Relaxed structures: In2Ga3As5

One point defect at a time was put into In2Ga3As5: In-on-As antisite (site 1 of 5); As vacancy (site 4 of 5); As interstitial. The perfect cell has 30 atoms. Its lattice was held, and the atoms relaxed.

In2Ga3As5 (P1), relaxed in PBEsol (VASP):
30
Lattice="6.1893 3.5734 -0.0009 0.0031 7.1413 -0.0004 -0.0028 -2.3815 16.905" pbc="T T T"
Ga -0.001 -0.001 0.163
Ga 2.064 3.57 0.163
Ga 4.128 7.142 0.162
As 0.001 2.379 0.926
As 4.126 2.381 0.926
As 2.065 5.951 0.926
Ga 0.001 2.38 3.382
Ga 4.126 2.382 3.381
Ga 2.065 5.952 3.381
As 2.063 1.191 4.152
As 0.002 4.761 4.152
As 4.127 4.762 4.152
Ga 2.063 1.191 6.606
Ga 0.002 4.761 6.606
Ga 4.127 4.762 6.605
As 0 0 7.371
As 2.064 3.572 7.371
As 4.128 7.143 7.37
In -0.001 0 9.997
In 2.063 3.572 9.997
In 4.127 7.143 9.996
As 0 2.381 11.007
As 4.125 2.383 11.007
As 2.064 5.953 11.007
In -0.001 2.379 13.62
In 4.124 2.381 13.62
In 2.063 5.951 13.62
As 2.062 1.19 14.62
As 0.001 4.76 14.62
As 4.126 4.762 14.619

In2Ga3As5 (P1), relaxed in r2SCAN (VASP):
30
Lattice="6.2008 3.58 -0.0011 0.0036 7.1538 -0.0005 -0.0034 -2.3859 16.9416" pbc="T T T"
Ga 0 -0.001 0.152
Ga 2.068 3.577 0.152
Ga 4.136 7.155 0.151
As 0.001 2.384 0.927
As 4.134 2.386 0.927
As 2.069 5.962 0.927
Ga 0 2.384 3.385
Ga 4.133 2.387 3.385
Ga 2.069 5.962 3.385
As 2.067 1.193 4.159
As 0.002 4.769 4.159
As 4.135 4.771 4.158
Ga 2.066 1.195 6.614
Ga 0.002 4.771 6.614
Ga 4.134 4.773 6.614
As 0 0.001 7.391
As 2.068 3.579 7.39
As 4.136 7.157 7.39
In -0.002 -0.001 10.033
In 2.066 3.577 10.032
In 4.135 7.155 10.032
As 0.001 2.385 11.032
As 4.133 2.387 11.032
As 2.069 5.963 11.032
In 4.131 2.383 13.656
In 2.066 5.959 13.656
In 6.199 5.961 13.656
As 2.065 1.19 14.648
As 0 4.766 14.648
As 4.133 4.768 14.648

A neutral In-on-As antisite (site 1 of 5) in In2Ga3As5 (P1), 30-atom cell, spin-polarized, relaxed in PBEsol (VASP):
30
Lattice="6.1893 3.5734 -0.0009 0.0031 7.1413 -0.0004 -0.0028 -2.3815 16.905" pbc="T T T"
Ga 2.063 3.567 0.192
Ga 4.127 7.138 0.191
Ga 6.188 3.567 0.424
As 0 2.407 1.005
As 4.099 2.362 1.004
As 2.091 5.932 1.005
Ga 4.093 2.363 3.437
Ga 2.097 5.933 3.438
Ga 6.189 5.984 3.437
As 2.04 1.176 4.176
As 4.149 4.747 4.176
As 0.002 4.785 4.165
Ga 2.054 1.19 6.611
Ga 0.002 4.777 6.597
Ga 4.136 4.762 6.611
As 2.059 3.58 7.319
As 4.134 7.151 7.318
As 0 0 7.355
In 2.036 3.589 9.924
In 4.154 7.161 9.922
In -0.001 -0.025 9.957
As 0 2.362 10.917
As 4.093 2.398 10.91
As 2.098 5.969 10.91
In 4.107 2.373 13.489
In 2.082 5.947 13.49
In 6.185 5.95 13.497
As 2.055 1.183 14.606
As 4.131 4.751 14.606
In 0.004 4.776 14.833

A neutral As interstitial in In2Ga3As5 (P1), 30-atom cell, spin-polarized, relaxed in PBEsol (VASP):
31
Lattice="6.1893 3.5734 -0.0009 0.0031 7.1413 -0.0004 -0.0028 -2.3815 16.905" pbc="T T T"
Ga 2.012 3.618 0.195
Ga 6.114 3.601 0.207
Ga 4.13 7.152 0.291
As 4.067 2.409 0.945
As 2.019 5.992 0.9
As 6.182 5.966 0.969
Ga 2.028 5.973 3.314
Ga 4.086 2.41 3.374
Ga 6.177 5.969 3.393
As 2.037 1.178 4.093
As 4.086 4.796 4.075
As 6.176 8.37 4.069
Ga 2.026 1.142 6.509
Ga 0.014 4.819 6.49
Ga 4.117 4.768 6.498
As 2.053 3.518 7.149
As 4.175 7.175 7.163
As 6.128 3.606 7.317
In 2.048 3.353 9.743
As 2.006 5.995 9.773
In 4.322 7.267 9.755
In 5.971 3.699 9.986
As 4.054 2.346 11.05
As 0.009 2.461 11.057
As 3.108 5.342 11.805
In 3.926 2.543 13.695
In 5.962 6.052 13.699
In 1.832 6.076 13.88
As 1.874 1.347 14.674
As 5.949 8.423 14.686
As 3.963 4.867 14.811

A neutral As interstitial in In2Ga3As5 (P1), 30-atom cell, spin-polarized, relaxed in r2SCAN (VASP):
31
Lattice="6.2008 3.58 -0.0011 0.0036 7.1538 -0.0005 -0.0034 -2.3859 16.9416" pbc="T T T"
Ga 2.008 3.645 0.188
Ga 6.101 3.6 0.207
Ga 4.136 7.163 0.296
As 2.013 6.012 0.912
As 4.057 2.412 0.955
As 6.191 5.976 0.966
Ga 2.03 5.984 3.318
Ga 4.087 2.416 3.379
Ga 6.19 5.98 3.386
As 2.038 1.18 4.094
As 4.096 4.806 4.071
As 6.186 8.386 4.067
Ga 2.04 1.151 6.502
Ga 0.019 4.819 6.487
Ga 4.129 4.78 6.491
As 2.064 3.522 7.152
As 4.19 7.191 7.165
As 6.146 3.613 7.3
In 2.093 3.377 9.748
In 4.331 7.238 9.758
As 2.036 5.987 9.917
In 6.01 3.69 9.966
As 4.095 2.326 11.024
As 0.044 2.45 11.026
As 3.038 5.399 11.966
In 3.925 2.551 13.676
In 5.959 6.066 13.675
In 1.818 6.096 14.053
As 1.868 1.388 14.711
As 5.923 8.422 14.726
As 3.997 4.857 14.864
